Ca2Zn6SiGe (Amm2)

Ca2Zn6SiGe was derived from BaGa3Si (I4mm) by making a 1 + 1 superlattice of Si and Ge (110) planes (on the ordered crystal's own axes), then replacing Ba by Ca, then replacing Ga by Zn.

Structure relaxed by r2SCAN in the program VASP. Relaxed separately: PBEsol (Quantum ESPRESSO) and the machine-learned potential PET-OMat-S.

Computing times, on virtual CPUs of a shared AMD EPYC server
Method | k-points | One run
r2SCAN (VASP) | 6×6×5 | not given
r2SCAN (GPAW) | 6×6×5 | 5.5 min on 8 CPUs
PBEsol (Quantum ESPRESSO) | 6×6×5 | not given
SCAN (VASP) | 6×6×5 | not given
r2SCAN-L (VASP) | 6×6×5 | not given
PET-OMat-S | n/a | under 1 s on 1 CPU
One run is the wall time to compute the 10-atom cell from scratch, at fixed geometry with those k-points, plus any analysis of its bands, orbitals and charges, which differs between methods.

The density of states is a broadened average over interpolated bands, and can be 20% or more from the value at the Fermi level itself.

The crystal is orthorhombic (Amm2). Its primitive cell in JSON:
{"lattice_angstrom": [[6.1446, -0.5135, 0.0], [-2.9775, 5.3995, 0.0], [0.0, 0.0, 5.7684]], "species": ["Ge", "Si", "Zn", "Zn", "Zn", "Zn", "Zn", "Zn", "Ca", "Ca"], "fractional": [[0.6108, 0.3892, 0.0], [0.1105, 0.8895, 0.5], [0.3846, 0.6154, 0.0], [0.8893, 0.1107, 0.5], [0.9995, 0.5049, 0.2556], [0.4951, 0.0005, 0.7444], [0.4951, 0.0005, 0.2556], [0.9995, 0.5049, 0.7444], [0.0015, 0.9985, 0.0], [0.5016, 0.4984, 0.5]]}

Method | Formation energy (eV/atom) | Volume per atom (Å³) | Bulk modulus (GPa) | Density of states at E_F (states/eV per atom)
r2SCAN | −0.368 | 18.26 | n/a | 0.25
PBEsol | −0.341 | 17.71 | n/a | 0.27
PET-OMat-S | −0.322 | 18.83 | 60 | n/a

It has no band gap in r2SCAN.

At 0 K, PET-OMat-S finds no imaginary vibration in a supercell of 80 atoms.